Relaxed structures: Ca3PbO

In Ca3PbO, a fraction x of the Pb atoms was replaced by Sn. Every composition used one cell of 10 atoms with 2 of these sites, and the atoms and the lattice relaxed.

Ca3PbO (Pm-3m), relaxed in PBE (Quantum ESPRESSO):
{"group": "Pm-3m", "cell": {"a": 4.873}, "sites": [["Ca", "3c", 0, 0.5, 0.5], ["O", "1b", 0.5, 0.5, 0.5], ["Pb", "1a", 0, 0, 0]]}
